CaNiMn3O8 (R-3m)

The starting structure is that of CaNi4O8 (R-3m), with the Ni on one of its sites replaced by Mn.

VASP relaxed the atoms and the lattice in PBE+U, with PBE PAW potentials (O, Ca_pv, Mn_pv, Ni_pv), a 520 eV cutoff, Gaussian smearing of 0.05 eV, U = 3.9 eV on Mn d, U = 6.2 eV on Ni d and 5×5×5 k-points along the computed cell's own vectors. r2SCAN was run once at that geometry, with no U, from the same starting spins. The spins are collinear and spin–orbit coupling is left out, so no moment has an orbital part. An atom's moment is the part within a sphere round it, so the atoms' moments needn't add up to the cell's. In a test, such moments on V to Ni lay typically 0.2 to 0.4 μB from measured ordered moments. In a test, a search of spin orders like the one below ended with antiparallel spins for three in four known antiferromagnets, and with parallel ones for seven in eight ferromagnets.

Computing times, on virtual CPUs of a shared server
Method | k-points | Work | Runs | Total CPU time
PBE+U (VASP) | 5×5×5 | 1 cell of 13 atoms, relaxed | 10 | 4.3 h
r2SCAN (VASP) | 5×5×5 | 1 cell of 13 atoms, fixed geometry | 1 | 31 min
A total includes any relaxation, mostly from another method's geometry, and further runs for band edges, spin states, other properties or references, whose cells and meshes can differ.

The PBE+U formation energy is against the pure elements, each relaxed by the same method but with no U on Mn or Ni. It includes the fitted corrections of Wang et al. (2021) that the Materials Project uses: −0.687 eV for each O, −1.668 eV for each Mn and −2.541 eV for each Ni. In a test on known compounds, such values lay typically 0.05 eV per atom from measured enthalpies, and over 0.18 in one case of ten. It doesn't show whether the crystal is stable against other compounds.

The crystal is trigonal (R-3m). Its 13-atom cell in fractional coordinates:
a, b, c = 6.575, 6.575, 6.575 Å; α, β, γ = 52.88°, 52.88°, 52.88°
O 0.2747 0.2747 0.2747
O 0.7253 0.7253 0.7253
O 0.7616 0.2945 0.7616
O 0.2384 0.2384 0.7055
O 0.2384 0.7055 0.2384
O 0.7055 0.2384 0.2384
O 0.2945 0.7616 0.7616
O 0.7616 0.7616 0.2945
Ca 0.5 0.5 0.5
Mn 0.5 0 0.5
Mn 0 0.5 0.5
Mn 0.5 0.5 0
Ni 0 0 0

Spin moments in μB, in the same order of atoms:
PBE+U: −0.13 −0.13 −0.03 −0.03 −0.03 −0.03 −0.03 −0.03 0.04 3.19 3.19 3.19 1.80
r2SCAN: −0.04 −0.04 0.05 0.05 0.05 0.05 0.05 0.05 0.05 2.96 2.96 2.96 1.70

Net spin moment of the 13-atom cell: PBE+U gives 11.00 μB, r2SCAN gives 10.99 μB
Formation energy: PBE+U gives −2.051 eV/atom
Volume: PBE+U gives 12.88 Å³ per atom

In PBE+U the state given has parallel spins, and a gap at the computed k-points. Its spins started with sizes of 5 μB on Mn and 1 μB on Ni. The crystal was first relaxed from a start with parallel spins, and two other patterns of signs were then tried at that geometry. The first state is the one given. The nearest other had antiparallel spins that cancel, and lay within 1 meV per atom of Mn or Ni of it, above or below. So small a difference leaves the true order open. The relaxation kept the symmetry of the atoms and their starting spins. Any distortions of under 0.02 Å were then averaged out.